Relaxed structures from a DFT study of Ta on Li's site in LiNbO3 (R3c)

They can include metastable forms and reference structures, such as a clean host or a free molecule. Learned potentials proposed many of the starting structures, and made any amorphous part.

A periodic cell (Li15Nb16O48Ta, charge +4), relaxed in r2SCAN:
80
Lattice="-5.1376 -8.8986 0 -10.2753 0 0 -5.1376 -2.9662 -9.2559" pbc="T T T"
Li -12.788 -7.37 -9.242
Li -7.773 -7.384 -9.241
Li -10.265 -3.036 -9.246
Ta -5.13 -2.967 -9.223
Nb -17.804 -10.326 -8.566
Nb -12.969 -10.255 -8.56
Nb -15.458 -6.103 -8.559
Nb -10.273 -5.93 -8.51
O -9.386 -10.658 -7.782
O -14.803 -4.337 -7.776
O -6.628 -2.804 -7.777
O -12.152 -8.839 -7.658
O -9.265 -7.298 -7.664
O -11.967 -6.131 -7.669
O -6.827 -6.099 -7.667
O -9.599 -4.374 -7.663
O -11.849 -2.851 -7.664
O -14.542 -10.54 -7.633
O -17.264 -8.827 -7.632
O -14.431 -7.324 -7.629
Li -10.259 -8.902 -6.987
Li -12.847 -4.46 -6.991
Li -7.714 -4.434 -6.991
Li -15.41 -8.899 -6.795
Nb -12.837 -7.388 -6.2
Nb -7.728 -7.422 -6.203
Nb -10.262 -2.979 -6.203
Nb -5.135 -2.964 -6.105
O -16.082 -10.335 -5.351
O -13.838 -8.759 -5.355
O -8.718 -8.791 -5.363
O -13.533 -5.85 -5.356
O -8.579 -3.154 -5.357
O -10.984 -10.313 -5.349
O -16.324 -7.602 -5.348
O -11.156 -7.581 -5.319
O -8.402 -5.863 -5.325
O -11.266 -4.351 -5.328
O -6.113 -4.355 -5.337
O -13.715 -3.119 -5.343
Li -12.89 -10.371 -4.667
Li -17.949 -10.339 -4.662
Li -15.392 -5.978 -4.661
Li -10.273 -5.933 -4.669
Nb -15.407 -8.896 -3.917
Nb -10.325 -8.844 -3.939
Nb -7.728 -4.519 -3.945
Nb -12.766 -4.428 -3.942
O -11.946 -9.063 -3.008
O -6.812 -9.099 -3.042
O -14.745 -7.346 -3.036
O -9.585 -7.35 -3.019
O -11.85 -5.816 -3.014
O -6.729 -5.807 -2.999
O -9.389 -4.626 -3.016
O -4.23 -4.604 -3.04
O -12.15 -2.918 -3.005
O -7.004 -2.925 -3.047
O -9.267 -1.355 -3.04
O -4.17 -1.361 -3.04
Li -12.873 -7.43 -2.348
Li -7.674 -7.438 -2.349
Li -5.133 -2.962 -2.307
Li -10.271 -2.928 -2.348
Nb -10.271 -5.929 -1.671
Nb -5.037 -5.793 -1.707
Nb -7.643 -1.638 -1.706
Nb -2.732 -1.46 -1.703
O -13.638 -8.864 -0.732
O -8.368 -8.831 -0.714
O -6.05 -7.379 -0.728
O -11.266 -7.311 -0.733
O -13.744 -6.133 -0.707
O -8.588 -6.099 -0.725
O -10.972 -4.384 -0.728
O -5.814 -4.397 -0.717
O -8.718 -2.826 -0.711
O -3.569 -2.834 -0.724
O -6.04 -1.673 -0.718
O -11.137 -1.549 -0.728

A periodic cell (Li15Nb16O48Ta, charge +2), relaxed in r2SCAN:
80
Lattice="-5.1376 -8.8986 0 -10.2753 0 0 -5.1376 -2.9662 -9.2559" pbc="T T T"
Li -7.736 -7.403 -9.246
Li -10.258 -3.005 -9.243
Ta -5.132 -2.981 -9.171
Nb -17.796 -10.366 -8.574
Nb -12.961 -10.24 -8.564
Nb -15.41 -6.141 -8.642
Nb -10.269 -5.924 -8.503
O -6.652 -2.809 -7.753
O -9.422 -10.617 -7.749
O -9.277 -7.305 -7.663
O -11.957 -6.118 -7.651
O -6.808 -6.103 -7.653
O -14.82 -4.309 -7.718
O -14.534 -10.544 -7.627
O -17.298 -8.874 -7.571
O -12.129 -8.844 -7.636
O -14.395 -7.346 -7.639
O -9.573 -4.382 -7.646
O -11.841 -2.891 -7.632
Li -10.234 -8.914 -7.009
Li -12.866 -4.472 -6.991
Li -7.68 -4.436 -6.997
Li -15.413 -8.902 -6.809
Nb -7.668 -7.38 -6.263
Nb -12.851 -7.39 -6.199
Nb -10.256 -2.989 -6.194
Nb -5.103 -2.97 -6.111
O -8.565 -3.14 -5.353
O -16.075 -10.344 -5.339
O -10.994 -10.32 -5.349
O -13.829 -8.768 -5.343
O -8.708 -8.721 -5.294
O -16.287 -7.608 -5.343
O -11.172 -7.568 -5.311
O -8.408 -5.861 -5.331
O -13.534 -5.841 -5.349
O -11.238 -4.363 -5.299
O -6.089 -4.332 -5.284
O -13.686 -3.104 -5.31
Li -12.871 -10.375 -4.657
Li -17.941 -10.303 -4.674
Li -15.388 -5.975 -4.651
Li -10.249 -5.946 -4.682
Nb -10.278 -8.883 -4.01
Nb -7.703 -4.54 -3.964
Nb -15.408 -8.891 -3.908
Nb -12.756 -4.418 -3.927
O -11.96 -9.086 -3.011
O -6.819 -9.096 -3.039
O -14.719 -7.358 -3.02
O -9.62 -7.401 -2.957
O -11.865 -5.828 -3.005
O -6.704 -5.844 -3
O -9.393 -4.627 -3.015
O -4.213 -4.61 -3.011
O -7.046 -2.977 -2.959
O -12.12 -2.92 -2.98
O -9.283 -1.352 -3.028
O -4.165 -1.407 -3.035
Li -12.841 -7.433 -2.364
Li -7.686 -7.44 -2.35
Li -10.215 -2.951 -2.336
Li -5.15 -2.985 -2.304
Nb -10.231 -5.94 -1.738
Nb -5.046 -5.812 -1.688
Nb -7.592 -1.564 -1.739
Nb -2.734 -1.467 -1.694
O -13.652 -8.84 -0.697
O -8.374 -8.837 -0.706
O -6.046 -7.392 -0.712
O -11.271 -7.272 -0.661
O -13.756 -6.127 -0.685
O -8.552 -6.092 -0.721
O -10.999 -4.403 -0.707
O -5.812 -4.401 -0.701
O -8.747 -2.768 -0.68
O -3.55 -2.848 -0.707
O -6.005 -1.674 -0.699
O -11.156 -1.531 -0.712
Li -7.667 -4.374 -0.031

A periodic cell (Li15Nb16O48Ta, charge +3, atomic moments summing to 0.9 μB), relaxed in r2SCAN:
80
Lattice="-5.1376 -8.8986 0 -10.2753 0 0 -5.1376 -2.9662 -9.2559" pbc="T T T"
Li -10.271 -3.018 -9.253
Li -7.759 -7.391 -9.236
Ta -5.13 -2.971 -9.183
Nb -17.794 -10.337 -8.575
Nb -12.966 -10.25 -8.56
Nb -15.436 -6.125 -8.61
Nb -10.274 -5.926 -8.511
O -9.402 -10.636 -7.772
O -6.654 -2.801 -7.771
O -12.146 -8.836 -7.652
O -9.273 -7.301 -7.671
O -11.962 -6.122 -7.664
O -9.59 -4.377 -7.659
O -14.82 -4.316 -7.748
O -11.85 -2.868 -7.652
O -14.548 -10.538 -7.638
O -17.274 -8.841 -7.614
O -14.41 -7.335 -7.64
O -6.824 -6.1 -7.647
Li -10.249 -8.907 -6.997
Li -12.866 -4.462 -7.005
Li -7.701 -4.433 -7.005
Li -15.411 -8.895 -6.807
Nb -12.849 -7.386 -6.206
Nb -7.699 -7.388 -6.242
Nb -10.262 -2.981 -6.206
Nb -5.121 -2.974 -6.131
O -10.997 -10.328 -5.353
O -13.838 -8.762 -5.354
O -13.536 -5.844 -5.357
O -8.576 -3.151 -5.36
O -16.08 -10.338 -5.349
O -8.723 -8.757 -5.339
O -16.313 -7.606 -5.346
O -11.167 -7.578 -5.323
O -8.422 -5.869 -5.328
O -11.26 -4.352 -5.321
O -6.103 -4.351 -5.328
O -13.709 -3.108 -5.329
Li -12.891 -10.376 -4.672
Li -17.95 -10.317 -4.678
Li -15.39 -5.978 -4.665
Li -10.274 -5.94 -4.675
Nb -10.298 -8.862 -3.983
Nb -7.713 -4.531 -3.968
Nb -15.41 -8.891 -3.917
Nb -12.766 -4.423 -3.937
O -11.95 -9.076 -3.012
O -6.816 -9.098 -3.044
O -14.732 -7.353 -3.032
O -9.604 -7.387 -2.992
O -11.859 -5.822 -3.023
O -6.719 -5.827 -3.005
O -9.391 -4.627 -3.017
O -4.23 -4.607 -3.035
O -7.033 -2.954 -2.996
O -12.137 -2.92 -2.995
O -9.275 -1.352 -3.041
O -4.167 -1.386 -3.044
Li -7.681 -7.44 -2.359
Li -12.85 -7.432 -2.344
Li -5.143 -2.972 -2.305
Li -10.251 -2.933 -2.341
Nb -10.243 -5.918 -1.718
Nb -5.048 -5.805 -1.697
Nb -7.614 -1.593 -1.728
Nb -2.731 -1.462 -1.697
O -13.657 -8.847 -0.718
O -8.376 -8.834 -0.717
O -6.05 -7.388 -0.72
O -11.291 -7.303 -0.71
O -13.757 -6.124 -0.697
O -8.571 -6.097 -0.726
O -10.998 -4.393 -0.708
O -5.816 -4.396 -0.716
O -8.738 -2.781 -0.692
O -3.563 -2.84 -0.72
O -6.023 -1.674 -0.711
O -11.147 -1.535 -0.723
Li -7.663 -4.382 -0.006

A periodic cell (Li15Nb16O48Ta, charge +2), relaxed in r2SCAN:
80
Lattice="-5.1376 -8.8986 0 -10.2753 0 0 -5.1376 -2.9662 -9.2559" pbc="T T T"
Li -15.451 -11.81 -9.236
Li -12.867 -7.464 -9.236
Li -17.927 -7.404 -9.22
Nb -18.012 -10.368 -8.514
Nb -12.831 -10.404 -8.522
Nb -15.4 -5.896 -8.516
Nb -10.275 -5.93 -8.503
O -14.53 -10.552 -7.652
O -17.306 -8.825 -7.656
O -12.167 -8.837 -7.683
O -6.814 -6.098 -7.681
O -11.864 -2.842 -7.685
O -9.368 -10.519 -7.604
O -14.422 -7.283 -7.642
O -9.295 -7.296 -7.624
O -11.949 -6.094 -7.625
O -14.708 -4.416 -7.596
O -9.585 -4.393 -7.62
O -6.769 -2.838 -7.586
Li -15.42 -8.893 -7.141
Li -10.312 -8.912 -6.943
Li -7.687 -4.464 -6.939
Li -12.849 -4.408 -6.938
Nb -12.842 -7.382 -6.251
Nb -10.252 -2.966 -6.259
Nb -5.143 -2.959 -6.263
Nb -7.736 -7.412 -6.242
O -16.17 -10.353 -5.362
O -11.137 -7.584 -5.355
O -8.404 -5.835 -5.357
O -11.289 -4.335 -5.354
O -10.925 -10.303 -5.341
O -13.748 -8.811 -5.338
O -8.65 -8.755 -5.295
O -16.315 -7.499 -5.342
O -13.539 -5.913 -5.299
O -6.152 -4.294 -5.329
O -13.755 -3.164 -5.33
O -8.641 -3.103 -5.296
Li -5.131 -5.84 -4.66
Li -7.635 -1.519 -4.659
Li -2.635 -1.51 -4.673
Li -10.279 -5.918 -4.607
Nb -15.405 -8.889 -4.218
Nb -10.335 -8.831 -3.956
Nb -12.767 -4.418 -3.961
Nb -7.73 -4.506 -3.949
O -4.252 -4.606 -3.052
O -11.958 -9.076 -3.016
O -9.613 -7.346 -3.027
O -11.849 -5.786 -3.022
O -6.718 -5.796 -3.005
O -9.381 -4.637 -3.03
O -12.172 -2.893 -3.009
O -7.018 -2.895 -3.046
O -4.165 -1.362 -3.036
O -6.788 -9.047 -2.885
O -14.726 -7.375 -2.892
O -9.331 -1.344 -2.886
Li -5.145 -2.966 -2.445
Li -12.772 -7.374 -2.305
Li -7.784 -7.348 -2.311
Li -10.294 -3.044 -2.315
Nb -5.056 -5.751 -1.66
Nb -2.767 -1.495 -1.655
Ta -15.425 -8.885 -1.624
Nb -10.283 -5.923 -1.574
Nb -7.602 -1.622 -1.644
O -13.614 -8.858 -0.762
O -8.416 -8.857 -0.681
O -11.31 -7.278 -0.725
O -6.07 -7.338 -0.741
O -13.75 -6.071 -0.682
O -8.597 -6.142 -0.724
O -10.932 -4.35 -0.725
O -5.856 -4.343 -0.695
O -3.564 -2.891 -0.684
O -8.666 -2.843 -0.68
O -11.16 -1.562 -0.74
O -5.986 -1.633 -0.686

A periodic cell (Li37Nb38O114Ta, charge +4), relaxed in r2SCAN:
190
Lattice="7.7065 10.3818 4.6279 12.8441 -1.4831 -4.6279 -5.1376 11.8649 -4.6279" pbc="T T T"
Ta 7.705 10.381 -9.24
O 8.314 9.003 -7.821
O 6.207 10.543 -7.821
O 8.594 11.599 -7.822
Li 5.126 8.921 -6.973
Li 10.258 8.878 -6.973
Li 7.73 13.344 -6.973
Nb 10.301 5.934 -6.231
Nb 2.556 10.356 -6.231
Nb 7.705 10.381 -6.168
Nb 10.258 14.853 -6.23
O 12.152 3.005 -5.365
O 9.272 4.578 -5.362
O 6.804 5.746 -5.375
O 11.957 5.748 -5.357
O 4.449 7.476 -5.378
O 9.586 7.486 -5.398
O 1.567 9.016 -5.357
O 6.714 9.002 -5.396
O 11.85 9.014 -5.378
O -0.906 10.219 -5.366
O 4.257 10.201 -5.399
O 9.396 10.213 -5.397
O 1.896 11.927 -5.363
O 7.006 11.93 -5.395
O 12.17 11.918 -5.375
O 4.141 13.479 -5.376
O 9.272 13.458 -5.399
O 11.947 14.64 -5.363
O 6.817 14.655 -5.379
O 9.591 16.38 -5.356
O 11.869 17.921 -5.365
Li 10.279 3.014 -4.663
Li 0.037 11.836 -4.663
Li 12.797 16.294 -4.663
Li 2.558 7.417 -4.625
Li 7.707 7.406 -4.628
Li 12.845 7.407 -4.625
Li 5.127 11.867 -4.628
Li 10.28 11.87 -4.628
Li 7.71 16.32 -4.625
Nb 10.126 0.122 -3.996
Nb -2.39 13.413 -3.996
Nb 15.378 17.607 -3.996
Nb 12.851 4.444 -3.918
Nb 7.732 4.452 -3.941
Nb -0.011 8.892 -3.919
Nb 5.118 8.897 -3.928
Nb 10.282 8.883 -3.928
Nb 2.556 13.321 -3.942
Nb 7.712 13.363 -3.928
Nb 12.826 13.369 -3.941
Nb 10.272 17.807 -3.919
O 5.806 1.539 -3.064
O 10.974 1.539 -3.066
O 3.545 3.085 -3.063
O 8.698 3.077 -3.068
O 13.863 3.073 -3.067
O 6.017 4.266 -3.059
O 11.166 4.261 -3.066
O 3.251 5.992 -3.063
O 8.389 5.983 -3.06
O 13.521 5.981 -3.051
O 0.985 7.545 -3.051
O 6.131 7.543 -3.074
O 11.273 7.53 -3.06
O -1.704 8.703 -3.066
O 3.451 8.718 -3.06
O 8.598 8.715 -3.075
O 13.733 8.72 -3.063
O 0.674 10.445 -3.067
O 5.814 10.442 -3.075
O 10.95 10.438 -3.075
O 16.103 10.428 -3.064
O -1.587 11.971 -3.066
O 3.553 11.988 -3.06
O 8.702 11.989 -3.075
O 13.845 11.978 -3.06
O 0.883 13.174 -3.068
O 6.033 13.164 -3.074
O 11.172 13.174 -3.06
O 16.312 13.16 -3.063
O 3.252 14.901 -3.06
O 8.39 14.898 -3.06
O 13.533 14.892 -3.068
O 0.996 16.447 -3.064
O 6.13 16.434 -3.063
O 11.275 16.44 -3.066
O 3.465 17.633 -3.063
O 8.607 17.62 -3.051
O 13.728 17.634 -3.065
O 10.955 19.369 -3.067
O 8.576 -0.138 -3.033
O -1.843 14.887 -3.032
O 16.381 16.397 -3.033
Li 7.668 1.507 -2.283
Li 10.281 5.936 -2.348
Li 15.356 5.903 -2.331
Li 0.001 5.994 -2.331
Li 5.146 5.965 -2.322
Li 2.567 10.373 -2.347
Li 7.705 10.381 -2.342
Li 12.808 10.374 -2.322
Li 0.037 14.85 -2.283
Li 5.16 14.805 -2.322
Li 10.266 14.835 -2.347
Li 15.408 14.787 -2.283
Li 7.758 19.247 -2.331
Nb 0.092 3.113 -1.751
Nb 17.806 7.422 -1.752
Nb 5.217 20.607 -1.752
Nb 5.168 3.026 -1.668
Nb 15.343 11.861 -1.668
Nb 2.604 16.255 -1.668
Nb 10.292 2.943 -1.632
Nb 2.565 7.415 -1.611
Nb 7.702 7.42 -1.625
Nb 12.844 7.413 -1.611
Nb -0.03 11.859 -1.632
Nb 5.142 11.863 -1.626
Nb 10.271 11.859 -1.626
Nb 7.706 16.316 -1.61
Nb 12.852 16.34 -1.632
O 4.122 1.577 -0.781
O 6.797 2.783 -0.751
O 1.557 6.049 -0.754
O 6.696 6.06 -0.754
O 9.38 7.232 -0.753
O 14.531 7.223 -0.754
O 7.016 8.961 -0.766
O 4.14 10.505 -0.752
O 9.28 10.494 -0.767
O 6.821 11.689 -0.768
O 11.952 11.668 -0.755
O 17.121 11.68 -0.781
O 4.468 13.416 -0.754
O 9.595 13.407 -0.752
O 14.74 13.394 -0.75
O 1.579 14.967 -0.751
O 1.872 17.886 -0.78
O 7.027 17.872 -0.753
O 1.662 2.773 -0.737
O 4.44 4.496 -0.736
O 9.581 4.501 -0.748
O 11.854 6.046 -0.748
O 4.238 7.237 -0.737
O 1.876 8.955 -0.748
O 12.162 8.951 -0.736
O 17.316 8.952 -0.737
O 14.434 10.496 -0.736
O 1.675 11.697 -0.749
O 11.86 14.946 -0.748
O 6.716 14.957 -0.736
O 9.385 16.143 -0.749
O 4.241 16.152 -0.737
O 4.137 19.419 -0.737
Li 5.145 8.911 -0.091
Li 10.258 8.9 -0.092
Li 7.711 13.333 -0.092
Li 2.557 4.501 0
Li 7.671 4.451 -0.035
Li 15.371 8.864 0
Li 12.857 13.317 -0.035
Li 2.586 13.375 -0.035
Li 5.186 17.779 0
Nb 10.244 5.849 0.631
Nb 2.509 10.447 0.631
Nb 10.359 14.847 0.631
Nb 5.137 5.937 0.699
Nb 7.704 10.381 0.665
Nb 12.836 10.38 0.698
Nb 5.14 14.826 0.699
O 3.46 5.748 1.579
O 10.981 7.447 1.557
O 5.826 7.482 1.589
O 3.526 9.012 1.558
O 8.695 9.019 1.553
O 13.841 9.023 1.578
O 6.03 10.207 1.553
O 11.156 10.205 1.59
O 8.391 11.92 1.552
O 6.132 13.459 1.589
O 8.607 14.686 1.558
O 5.815 16.374 1.578
Li 7.695 7.413 2.226
Li 5.138 11.874 2.226
Li 10.281 11.857 2.226
O 6.848 8.847 3.856
O 9.464 10.406 3.857
O 6.805 11.891 3.856

A periodic cell (Li37Nb38O114Ta, charge +2), relaxed in r2SCAN:
190
Lattice="7.7065 10.3818 4.6279 12.8441 -1.4831 -4.6279 -5.1376 11.8649 -4.6279" pbc="T T T"
O 8.407 8.924 -7.636
O 6.092 10.507 -7.635
O 8.621 11.723 -7.634
Li 5.131 8.899 -6.944
Li 10.278 8.895 -6.944
Li 7.708 13.354 -6.943
Nb 7.706 10.382 -6.277
Nb 10.274 5.934 -6.235
Nb 2.569 10.382 -6.235
Nb 10.276 14.831 -6.234
O 12.12 3.052 -5.351
O 9.278 4.571 -5.369
O 6.811 5.754 -5.375
O 11.955 5.76 -5.371
O 4.455 7.474 -5.383
O 9.596 7.469 -5.361
O 1.578 9.015 -5.371
O 6.709 9.032 -5.367
O 11.853 9.023 -5.384
O -0.851 10.228 -5.351
O 4.238 10.206 -5.362
O 9.376 10.195 -5.368
O 1.887 11.928 -5.37
O 7.035 11.923 -5.368
O 12.163 11.923 -5.376
O 4.145 13.474 -5.375
O 9.286 13.476 -5.361
O 6.812 14.653 -5.384
O 11.955 14.652 -5.371
O 9.586 16.374 -5.372
O 11.85 17.871 -5.353
Li 7.705 7.43 -4.652
Li 5.149 11.86 -4.653
Li 10.265 11.859 -4.652
Li 10.251 2.961 -4.632
Li 2.574 7.431 -4.637
Li 12.828 7.416 -4.637
Li 0.007 11.891 -4.632
Li 7.715 16.303 -4.637
Li 12.862 16.296 -4.632
Nb 10.273 -0.033 -3.926
Nb 7.698 4.435 -3.937
Nb 12.844 4.465 -3.918
Nb 0.012 8.892 -3.92
Nb 5.148 8.9 -3.934
Nb 10.269 8.91 -3.934
Nb 7.7 13.338 -3.934
Nb 12.86 13.349 -3.94
Nb -2.6 13.367 -3.927
Nb 2.56 13.363 -3.938
Nb 10.262 17.79 -3.92
Nb 15.442 17.814 -3.926
O 5.821 1.542 -3.051
O 10.963 1.541 -3.077
O 3.564 3.09 -3.066
O 8.697 3.082 -3.066
O 13.839 3.098 -3.056
O 6.024 4.266 -3.059
O 3.26 5.984 -3.059
O 8.396 5.981 -3.052
O 13.528 6.009 -3.063
O 1.006 7.53 -3.062
O 6.133 7.527 -3.069
O 11.278 7.549 -3.061
O -1.669 8.716 -3.056
O 3.464 8.708 -3.062
O 8.601 8.719 -3.054
O 13.739 8.736 -3.058
O 0.69 10.437 -3.051
O 5.817 10.442 -3.055
O 10.967 10.45 -3.069
O 16.093 10.443 -3.067
O -1.58 11.985 -3.076
O 3.548 11.987 -3.052
O 8.701 11.989 -3.055
O 13.845 11.986 -3.058
O 0.887 13.177 -3.068
O 6.018 13.175 -3.07
O 11.174 13.182 -3.053
O 16.305 13.17 -3.052
O 3.25 14.898 -3.06
O 8.375 14.893 -3.062
O 13.532 14.891 -3.066
O 0.994 16.436 -3.052
O 6.118 16.433 -3.059
O 11.258 16.432 -3.051
O 16.392 16.444 -3.05
O 3.461 17.618 -3.067
O 8.583 17.613 -3.064
O 13.734 17.624 -3.078
O 10.948 19.335 -3.056
O 8.612 -0.169 -3.05
O 11.168 4.281 -3.05
O -1.884 14.875 -3.05
Li 7.705 10.382 -2.497
Li 10.294 5.94 -2.357
Li 2.562 10.364 -2.357
Li 10.261 14.845 -2.357
Li 7.705 1.481 -2.315
Li 5.143 5.932 -2.315
Li 15.347 5.887 -2.331
Li -0.009 6.014 -2.33
Li 12.844 10.39 -2.314
Li 0 14.835 -2.329
Li 5.133 14.829 -2.315
Li 15.415 14.831 -2.316
Li 7.776 19.248 -2.345
Nb 0.071 3.148 -1.698
Nb 17.789 7.389 -1.699
Nb 5.258 20.611 -1.699
Nb 10.291 2.933 -1.648
Nb 5.132 2.962 -1.612
Nb 2.568 7.418 -1.619
Nb 7.714 7.358 -1.648
Nb 12.843 7.416 -1.62
Nb -0.036 11.869 -1.648
Nb 5.083 11.889 -1.647
Nb 10.322 11.902 -1.648
Nb 15.421 11.863 -1.612
Nb 2.566 16.323 -1.613
Nb 7.707 16.315 -1.619
Nb 12.865 16.345 -1.648
O 4.11 1.595 -0.773
O 9.592 4.507 -0.753
O 1.561 6.053 -0.752
O 14.53 7.228 -0.753
O 6.961 8.902 -0.757
O 9.361 10.479 -0.756
O 1.675 11.691 -0.754
O 17.116 11.662 -0.773
O 6.797 11.768 -0.756
O 11.853 14.953 -0.753
O 1.895 17.891 -0.773
O 7.027 17.87 -0.753
O 1.663 2.817 -0.715
O 6.808 2.784 -0.738
O 4.444 4.496 -0.735
O 6.71 6.023 -0.747
O 11.851 6.055 -0.748
O 4.243 7.218 -0.748
O 9.374 7.257 -0.731
O 17.281 8.933 -0.714
O 1.886 8.959 -0.749
O 12.179 8.966 -0.747
O 4.165 10.502 -0.732
O 14.436 10.501 -0.735
O 11.98 11.699 -0.747
O 4.429 13.427 -0.748
O 9.58 13.391 -0.731
O 14.737 13.404 -0.738
O 1.576 14.96 -0.738
O 6.698 14.964 -0.75
O 9.382 16.137 -0.75
O 4.241 16.152 -0.738
O 4.175 19.4 -0.715
Li 5.087 8.853 -0.051
Li 7.691 13.417 -0.051
Li 7.689 4.433 -0.006
Li 2.572 4.474 0.025
Li 10.342 8.879 -0.049
Li 15.389 8.891 0.026
Li 12.868 13.345 -0.007
Li 2.56 13.373 -0.006
Li 5.157 17.785 0.024
Nb 7.706 10.382 0.375
Nb 10.249 5.854 0.638
Nb 2.512 10.445 0.638
Nb 10.355 14.849 0.639
Nb 5.131 5.919 0.691
Nb 12.859 10.386 0.693
Nb 5.127 14.845 0.691
O 3.531 9.01 1.55
O 3.456 5.746 1.569
O 5.799 7.484 1.561
O 10.985 7.454 1.55
O 13.846 9.019 1.569
O 11.17 10.181 1.563
O 6.151 13.485 1.562
O 8.603 14.687 1.55
O 5.816 16.383 1.568
O 8.66 9.018 1.688
O 6.048 10.243 1.689
O 8.413 11.889 1.69
Li 7.662 7.337 2.273
Li 5.09 11.945 2.275
Li 10.366 11.87 2.278
Ta 7.706 10.384 2.936
O 6.829 8.806 3.817
O 9.51 10.411 3.819
O 6.781 11.931 3.821
